Relaxed structures: Cd2Hg3STe4

One point defect at a time was put into Cd2Hg3STe4: Hg vacancy (site 1 of 3); Hg vacancy (site 3 of 3). The perfect cell has 30 atoms. Its lattice was held, and the atoms relaxed.

A neutral Hg vacancy (site 1 of 3) in Cd2Hg3STe4 (Cm), 30-atom cell, relaxed in r2SCAN (our DFT code):
29
Lattice="6.83 -3.9433 0 -6.83 -3.9433 0 2.2767 -1.3144 -18.5528" pbc="T T T"
Hg 4.542 -5.259 -18.277
Hg -0.005 -5.247 -18.277
Te 2.269 -6.835 -17.668
Te 0.224 -2.491 -17.668
Te 4.324 -2.496 -17.668
Hg 2.271 -6.518 -14.911
Hg -0.05 -2.651 -14.911
Hg 4.59 -2.65 -14.908
Te -2.293 -3.947 -13.763
Te 2.272 -3.927 -13.763
Te 6.837 -3.947 -13.763
Cd 2.278 -3.952 -10.904
Cd -2.269 -3.94 -10.904
Cd 6.823 -3.939 -10.904
S 2.278 -1.315 -10.263
S 0.001 -5.258 -10.248
S 4.554 -5.259 -10.248
Cd 0.004 -5.263 -7.684
Cd 4.56 -5.258 -7.684
Cd 2.28 -1.316 -7.699
Te 2.283 -6.578 -6.644
Te 0.008 -2.631 -6.644
Te 4.556 -2.631 -6.642
Hg 2.202 -6.621 -3.771
Hg 4.633 -2.675 -3.766
Hg 0.005 -2.54 -3.771
Te -2.27 -3.945 -2.765
Te 2.281 -3.948 -2.765
Te 6.835 -3.946 -2.594

A neutral Hg vacancy (site 1 of 3) in Cd2Hg3STe4 (Cm), 30-atom cell, relaxed in PBEsol (our DFT code):
29
Lattice="6.7654 -3.906 0 -6.7654 -3.906 0 2.2551 -1.302 -18.3747" pbc="T T T"
Hg -0.003 -5.2 -18.123
Hg 4.502 -5.21 -18.123
Te 2.251 -6.806 -17.521
Te 0.254 -2.452 -17.521
Te 4.256 -2.457 -17.519
Hg 2.251 -6.477 -14.779
Hg -0.031 -2.617 -14.779
Hg 4.532 -2.617 -14.774
Te -2.262 -3.905 -13.646
Te 2.251 -3.901 -13.646
Te 6.765 -3.906 -13.643
Cd -2.25 -3.901 -10.808
Cd 2.253 -3.913 -10.808
Cd 6.756 -3.901 -10.805
S 2.255 -1.302 -10.167
S -0.001 -5.205 -10.15
S 4.508 -5.209 -10.15
Cd 0.001 -5.207 -7.606
Cd 4.51 -5.21 -7.606
Cd 2.257 -1.303 -7.622
Te 2.254 -6.517 -6.56
Te 0.005 -2.6 -6.56
Te 4.513 -2.606 -6.56
Hg 2.175 -6.565 -3.715
Hg 4.599 -2.656 -3.715
Hg 0.007 -2.508 -3.715
Te -2.247 -3.91 -2.73
Te 2.263 -3.912 -2.73
Te 6.771 -3.909 -2.504

A neutral Hg vacancy (site 1 of 3) in Cd2Hg3STe4 (Cm), 30-atom cell, relaxed in mBEEF (VASP):
29
Lattice="6.8127 -3.9333 0 -6.8127 -3.9333 0 2.2709 -1.3111 -18.4946" pbc="T T T"
Hg -0.007 -5.236 -18.219
Hg 4.531 -5.242 -18.219
Te 2.263 -6.743 -17.59
Te 0.158 -2.522 -17.59
Te 4.374 -2.525 -17.588
Hg 2.27 -6.516 -14.847
Hg -0.035 -2.641 -14.847
Hg 4.563 -2.635 -14.843
Te -2.281 -3.936 -13.757
Te 2.268 -3.923 -13.757
Te 6.819 -3.937 -13.767
Cd -2.236 -3.951 -10.895
Cd 2.303 -3.955 -10.895
Cd 6.844 -3.951 -10.913
S 0.022 -5.258 -10.217
S 4.564 -5.256 -10.217
S 2.292 -1.323 -10.222
Cd -0.014 -5.241 -7.645
Cd 4.532 -5.234 -7.645
Cd 2.255 -1.302 -7.649
Te 2.264 -6.549 -6.595
Te -0.009 -2.619 -6.595
Te 4.528 -2.614 -6.594
Hg 2.207 -6.585 -3.746
Hg 4.591 -2.65 -3.743
Hg -0.006 -2.552 -3.746
Te -2.275 -3.93 -2.761
Te 2.266 -3.931 -2.761
Te 6.807 -3.93 -2.667

A neutral Hg vacancy (site 3 of 3) in Cd2Hg3STe4 (Cm), 30-atom cell, relaxed in r2SCAN (our DFT code):
29
Lattice="6.83 -3.9433 0 -6.83 -3.9433 0 2.2767 -1.3144 -18.5528" pbc="T T T"
Hg -0.051 -5.29 -18.458
Hg 4.556 -5.197 -18.458
Hg 2.325 -1.342 -18.457
Te 2.281 -6.572 -17.467
Te 0.002 -2.633 -17.467
Te 4.554 -2.629 -17.357
Hg 2.274 -6.565 -14.327
Hg -0.007 -2.63 -14.327
Te -2.281 -4.222 -13.848
Te 2.516 -3.8 -13.848
Te 6.589 -3.804 -13.849
Cd -2.281 -3.93 -11.028
Cd 2.263 -3.946 -11.028
Cd 6.835 -3.946 -11.026
S 4.551 -5.273 -10.314
S 0.012 -5.248 -10.314
S 2.258 -1.304 -10.312
Cd 0.01 -5.253 -7.776
Cd 4.554 -5.269 -7.776
Cd 2.267 -1.309 -7.774
Te 2.279 -6.572 -6.701
Te 0.001 -2.63 -6.701
Te 4.555 -2.63 -6.729
Hg 2.28 -6.578 -3.858
Hg 0.007 -2.629 -3.858
Hg 4.553 -2.629 -3.89
Te -2.271 -3.952 -2.794
Te 2.287 -3.944 -2.794
Te 6.829 -3.943 -2.793

A neutral Hg vacancy (site 3 of 3) in Cd2Hg3STe4 (Cm), 30-atom cell, relaxed in PBEsol (our DFT code):
29
Lattice="6.7654 -3.906 0 -6.7654 -3.906 0 2.2551 -1.302 -18.3747" pbc="T T T"
Hg -0.068 -5.251 -18.257
Hg 4.513 -5.128 -18.257
Hg 2.32 -1.339 -18.259
Te 2.259 -6.51 -17.289
Te 0.002 -2.608 -17.289
Te 4.509 -2.604 -17.1
Hg 2.253 -6.504 -14.255
Hg -0.006 -2.606 -14.255
Te -2.259 -4.213 -13.742
Te 6.501 -3.753 -13.742
Te 2.519 -3.749 -13.742
Cd -2.259 -3.89 -10.943
Cd 2.239 -3.911 -10.943
Cd 6.775 -3.911 -10.941
S 0.013 -5.199 -10.227
S 4.508 -5.224 -10.227
S 2.237 -1.291 -10.223
Cd 0.009 -5.203 -7.709
Cd 4.511 -5.219 -7.709
Cd 2.245 -1.296 -7.703
Te 4.513 -2.606 -6.654
Te 2.257 -6.509 -6.627
Te 0 -2.606 -6.627
Hg 2.258 -6.508 -3.808
Hg 0 -2.607 -3.808
Hg 4.515 -2.607 -3.837
Te -2.256 -3.917 -2.741
Te 2.264 -3.9 -2.741
Te 6.77 -3.908 -2.742

A neutral Hg vacancy (site 3 of 3) in Cd2Hg3STe4 (Cm), 30-atom cell, relaxed in mBEEF (VASP):
29
Lattice="6.8127 -3.9333 0 -6.8127 -3.9333 0 2.2709 -1.3111 -18.4946" pbc="T T T"
Hg -0.034 -5.255 -18.445
Hg 4.534 -5.21 -18.445
Hg 2.29 -1.322 -18.445
Te 2.265 -6.552 -17.483
Te -0.006 -2.619 -17.483
Te 4.536 -2.619 -17.464
Hg 2.267 -6.551 -14.276
Hg -0.006 -2.621 -14.276
Te -2.273 -4.151 -13.822
Te 2.458 -3.822 -13.822
Te 6.624 -3.825 -13.813
Cd 2.308 -3.965 -10.996
Cd 6.851 -3.956 -10.991
Cd -2.225 -3.949 -10.996
S 2.286 -1.32 -10.254
S 0.035 -5.253 -10.233
S 4.566 -5.271 -10.233
Cd -0.016 -5.231 -7.682
Cd 4.523 -5.237 -7.682
Cd 2.251 -1.299 -7.718
Te 2.256 -6.553 -6.633
Te -0.009 -2.61 -6.633
Te 4.522 -2.611 -6.642
Hg 2.263 -6.558 -3.825
Hg -0.002 -2.614 -3.825
Hg 4.527 -2.614 -3.833
Te -2.273 -3.929 -2.809
Te 2.266 -3.934 -2.809
Te 6.8 -3.926 -2.808
